Mn2Co3Pt4Ni3 (P2/m)

The starting structure is that of NiPt (P4/mmm), with 1/2 of the Ni replaced by Co and 1/3 of the Pt replaced by Mn in one ordered arrangement.

How was it computed?
Structure relaxed by PBEsol in the program Quantum ESPRESSO. Also run on that structure: r2SCAN (VASP) and MGGAC (VASP). Relaxed separately: the machine-learned potential MACE-MPA-0.

Computing times, on virtual CPUs of a shared AMD EPYC server
Method | k-points | One run
PBEsol (Quantum ESPRESSO) | 6×11×3 | 10 min on 16 CPUs
r2SCAN (VASP) | 6×11×3 | not given
MGGAC (VASP) | 6×11×3 | not given
MACE-MPA-0 | n/a | under 1 s on 1 CPU
PBEsol+DMFT (w2dynamics) | 14×8×4 | not given
One run is the wall time to compute the 12-atom cell from scratch, at fixed geometry with those k-points, plus any analysis of its bands, orbitals and charges, which differs between methods. DMFT's k-points and times are for primitive cells, which can have fewer atoms, and one run covers its bands and all the iterations of its loop.

The formation energy's elemental references include antiferromagnetic fcc Mn. MGGAC is a meta-GGA whose exchange comes from a model hole and depends on the kinetic energy density alone. The density of states is a broadened average over interpolated bands, and can be 20% or more from the value at the Fermi level itself. The spins were started parallel, and another order may lie lower. The k-mesh alone can make changes of about 3% in the density of states, so its trend here is hardly resolved.

Where are the atoms?
The crystal is monoclinic (P2/m). Its primitive cell in extended XYZ format, in Å:
12
Lattice="5.2516 0 -0.0011 0 2.6518 0 -2.6369 0 10.7348" pbc="T T T"
Mn 2.637 0 3.615
Mn -0.022 0 7.119
Co 1.307 1.326 5.367
Co 1.32 1.326 1.823
Co 1.294 1.326 8.911
Ni -1.318 1.326 5.367
Ni -1.264 1.326 8.903
Ni 3.879 1.326 1.831
Pt 0.013 0 3.601
Pt 2.602 0 7.132
Pt 0 0 0
Pt 2.626 0 -0.001

What does the calculation predict?
Property | Method and value
Formation energy (eV/atom) | PBEsol gives −0.043, MACE-MPA-0 gives −0.091
Spin moment per atom (μB) | PBEsol gives 1.25, r2SCAN gives 1.39, MGGAC gives 1.42
Volume per atom (Å³) | PBEsol gives 12.46, MACE-MPA-0 gives 13.12
Bulk modulus (GPa) | MACE-MPA-0 gives 197
Density of states within 0.4 eV of E_F (states/eV per atom) | PBEsol gives 1.27, r2SCAN gives 0.85, MGGAC gives 0.69

It has no band gap in PBEsol. Dynamical mean-field theory (PBEsol+DMFT in w2dynamics; U = 7.3 eV and J = 0.88 eV on Co d; U = 6 eV and J = 0.76 eV on Mn d; U = 8.5 eV and J = 0.93 eV on Ni d) describes the paramagnet at 600 K. Such results depend on U and J. The paramagnet is a metal whose carriers scatter off the localised d electrons of Mn, so no mass enhancement is given. It has unscreened d moments of up to 3.6 μB.

What is known of its stability?
At 0 K, MACE-MPA-0 finds no imaginary vibration at the zone centre.